Relaxed structures: Th3Se3H3IBr2

In Th3Se3H3IBr2, every Se atom was replaced by S or Te. Each began in the structure of Th3Se3H3IBr2, and the atoms and the lattice relaxed within its symmetry.

Th3Se3H3IBr2 (Cm), relaxed in r2SCAN+D3(BJ):
{"group": "Cm", "cell": {"a": 7.029, "b": 12.174, "c": 7.409, "beta": 108.3}, "sites": [["Br", "4b", 0.406, 0.1666, 0.7162], ["H", "2a", 0.1624, 0.5, 0.9825], ["H", "4b", 0.1599, 0.1659, 0.982], ["I", "2a", 0.3949, 0.5, 0.682], ["Se", "2a", 0.0818, 0, 0.2449], ["Se", "4b", 0.082, 0.3329, 0.2492], ["Th", "2a", 0.3367, 0, 0.0042], ["Th", "4b", 0.3336, 0.3324, 0.0041]]}

Th3Se3H3IBr2 (Cm), relaxed in rVV10:
{"group": "Cm", "cell": {"a": 7.094, "b": 12.286, "c": 7.376, "beta": 108.57}, "sites": [["Br", "4b", 0.2629, 0.1666, 0.2904], ["H", "2a", 0.0044, 0, 0.0179], ["H", "4b", 0.007, 0.3341, 0.0187], ["I", "2a", 0.2736, 0.5, 0.3236], ["Se", "2a", 0.0823, 0.5, 0.7482], ["Se", "4b", 0.0825, 0.1673, 0.7442], ["Th", "2a", 0.3299, 0, 0.9955], ["Th", "4b", 0.333, 0.3324, 0.9957]]}

Th3Se3H3IBr2 (Cm), relaxed in r2SCAN+rVV10:
{"group": "Cm", "cell": {"a": 7.027, "b": 12.17, "c": 7.393, "beta": 108.34}, "sites": [["Br", "4b", 0.261, 0.1666, 0.2846], ["H", "2a", 0.0043, 0, 0.0177], ["H", "4b", 0.0068, 0.3341, 0.0182], ["I", "2a", 0.272, 0.5, 0.3187], ["Se", "2a", 0.0845, 0.5, 0.7541], ["Se", "4b", 0.0843, 0.1671, 0.7498], ["Th", "2a", 0.3299, 0, 0.9958], ["Th", "4b", 0.3331, 0.3324, 0.996]]}

Th3Se3H3IBr2 (Cm), relaxed in HSE06+D3(BJ):
{"group": "Cm", "cell": {"a": 6.94, "b": 12.018, "c": 7.151, "beta": 108.78}, "sites": [["Br", "4b", 0.2639, 0.1666, 0.2925], ["H", "2a", 0.0044, 0, 0.0185], ["H", "4b", 0.0073, 0.3342, 0.0194], ["I", "2a", 0.2741, 0.5, 0.3247], ["Se", "2a", 0.0808, 0.5, 0.7448], ["Se", "4b", 0.0813, 0.1674, 0.7409], ["Th", "2a", 0.33, 0, 0.9964], ["Th", "4b", 0.3333, 0.3324, 0.9966]]}

Th3S3H3IBr2 (Cm), relaxed in rVV10:
{"group": "Cm", "cell": {"a": 7.025, "b": 12.166, "c": 7.182, "beta": 108.89}, "sites": [["Br", "4b", 0.264, 0.1666, 0.2936], ["H", "2a", 0.0029, 0, 0.0133], ["H", "4b", 0.0055, 0.3341, 0.0141], ["I", "2a", 0.275, 0.5, 0.3275], ["S", "2a", 0.0862, 0.5, 0.7594], ["S", "4b", 0.0861, 0.1672, 0.7552], ["Th", "2a", 0.3268, 0, 0.9856], ["Th", "4b", 0.3296, 0.3324, 0.9858]]}

Th3S3H3IBr2 (Cm), relaxed in r2SCAN+rVV10:
{"group": "Cm", "cell": {"a": 6.961, "b": 12.056, "c": 7.215, "beta": 108.62}, "sites": [["Br", "4b", 0.4048, 0.1666, 0.7125], ["H", "2a", 0.1638, 0.5, 0.9869], ["H", "4b", 0.1613, 0.1659, 0.9863], ["I", "2a", 0.3935, 0.5, 0.6778], ["S", "2a", 0.0785, 0, 0.2354], ["S", "4b", 0.079, 0.333, 0.2399], ["Th", "2a", 0.3395, 0, 0.0132], ["Th", "4b", 0.3367, 0.3324, 0.0131]]}

Th3S3H3IBr2 (Cm), relaxed in HSE06+D3(BJ):
{"group": "Cm", "cell": {"a": 6.883, "b": 11.921, "c": 6.98, "beta": 109.09}, "sites": [["Br", "4b", 0.2647, 0.1665, 0.2952], ["H", "2a", 0.003, 0, 0.014], ["H", "4b", 0.0058, 0.3341, 0.015], ["I", "2a", 0.2752, 0.5, 0.3279], ["S", "2a", 0.0849, 0.5, 0.7562], ["S", "4b", 0.0849, 0.1673, 0.752], ["Th", "2a", 0.3271, 0, 0.9868], ["Th", "4b", 0.33, 0.3324, 0.9871]]}

Th3Te3H3IBr2 (Cm), relaxed in rVV10:
{"group": "Cm", "cell": {"a": 7.211, "b": 12.488, "c": 7.739, "beta": 107.97}, "sites": [["Br", "4b", 0.2607, 0.1666, 0.2834], ["H", "2a", 0.0062, 0, 0.0234], ["H", "4b", 0.0089, 0.3341, 0.0242], ["I", "2a", 0.2708, 0.5, 0.3155], ["Te", "2a", 0.0778, 0.5, 0.7358], ["Te", "4b", 0.0787, 0.1675, 0.7321], ["Th", "2a", 0.3341, 0, 0.0096], ["Th", "4b", 0.3378, 0.3323, 0.0098]]}

Th3Te3H3IBr2 (Cm), relaxed in r2SCAN+rVV10:
{"group": "Cm", "cell": {"a": 7.148, "b": 12.379, "c": 7.755, "beta": 107.76}, "sites": [["Br", "4b", 0.4079, 0.1666, 0.7223], ["H", "2a", 0.1605, 0.5, 0.9767], ["H", "4b", 0.158, 0.1659, 0.9762], ["I", "2a", 0.3974, 0.5, 0.6892], ["Te", "2a", 0.0866, 0, 0.2585], ["Te", "4b", 0.0863, 0.3327, 0.2625], ["Th", "2a", 0.3325, 0, 0.9902], ["Th", "4b", 0.3288, 0.3323, 0.99]]}

Th3Te3H3IBr2 (Cm), relaxed in HSE06+D3(BJ):
{"group": "Cm", "cell": {"a": 7.04, "b": 12.191, "c": 7.484, "beta": 108.19}, "sites": [["Br", "4b", 0.4046, 0.1666, 0.7133], ["H", "2a", 0.1607, 0.5, 0.9767], ["H", "4b", 0.1577, 0.1658, 0.9759], ["I", "2a", 0.3949, 0.5, 0.6822], ["Te", "2a", 0.0907, 0, 0.2683], ["Te", "4b", 0.0894, 0.3324, 0.2719], ["Th", "2a", 0.3323, 0, 0.9892], ["Th", "4b", 0.3284, 0.3324, 0.9889]]}

Th3Te3H3IBr2 (Cm), held on the lattice of Th3Se3H3IBr2, relaxed in r2SCAN+D3(BJ):
{"group": "Cm", "cell": {"a": 7.029, "b": 12.174, "c": 7.409, "beta": 108.3}, "sites": [["Br", "4b", 0.4032, 0.1666, 0.7085], ["H", "2a", 0.1607, 0.5, 0.9767], ["H", "4b", 0.1577, 0.1658, 0.9757], ["I", "2a", 0.3944, 0.5, 0.6795], ["Te", "2a", 0.0923, 0, 0.2722], ["Te", "4b", 0.0902, 0.3321, 0.276], ["Th", "2a", 0.3326, 0, 0.9895], ["Th", "4b", 0.3283, 0.3323, 0.9892]]}

Th3Te3H3IBr2 (Cm), held on the lattice of Th3Se3H3IBr2, relaxed in rVV10:
{"group": "Cm", "cell": {"a": 7.094, "b": 12.286, "c": 7.376, "beta": 108.57}, "sites": [["Br", "4b", 0.4012, 0.1665, 0.7027], ["H", "2a", 0.1607, 0.5, 0.9766], ["H", "4b", 0.1575, 0.1658, 0.9751], ["I", "2a", 0.3931, 0.5, 0.6755], ["Te", "2a", 0.095, 0, 0.278], ["Te", "4b", 0.0918, 0.3317, 0.2816], ["Th", "2a", 0.3328, 0, 0.9895], ["Th", "4b", 0.3282, 0.3324, 0.9892]]}

Th3Te3H3IBr2 (Cm), held on the lattice of Th3Se3H3IBr2, relaxed in r2SCAN+rVV10:
{"group": "Cm", "cell": {"a": 7.027, "b": 12.17, "c": 7.393, "beta": 108.34}, "sites": [["Br", "4b", 0.4029, 0.1666, 0.7077], ["H", "2a", 0.1607, 0.5, 0.9767], ["H", "4b", 0.1576, 0.1658, 0.9756], ["I", "2a", 0.3942, 0.5, 0.679], ["Te", "2a", 0.0927, 0, 0.2731], ["Te", "4b", 0.0905, 0.3321, 0.2768], ["Th", "2a", 0.3326, 0, 0.9894], ["Th", "4b", 0.3283, 0.3323, 0.9891]]}

Th3Te3H3IBr2 (Cm), held on the lattice of Th3Se3H3IBr2, relaxed in HSE06+D3(BJ):
{"group": "Cm", "cell": {"a": 6.94, "b": 12.019, "c": 7.152, "beta": 108.77}, "sites": [["Br", "4b", 0.2664, 0.1665, 0.2991], ["H", "2a", 0.0056, 0, 0.0232], ["H", "4b", 0.0092, 0.3343, 0.0246], ["I", "2a", 0.2741, 0.5, 0.326], ["Te", "2a", 0.0707, 0.5, 0.7194], ["Te", "4b", 0.0738, 0.1683, 0.7156], ["Th", "2a", 0.3341, 0, 0.0117], ["Th", "4b", 0.339, 0.3323, 0.0122]]}
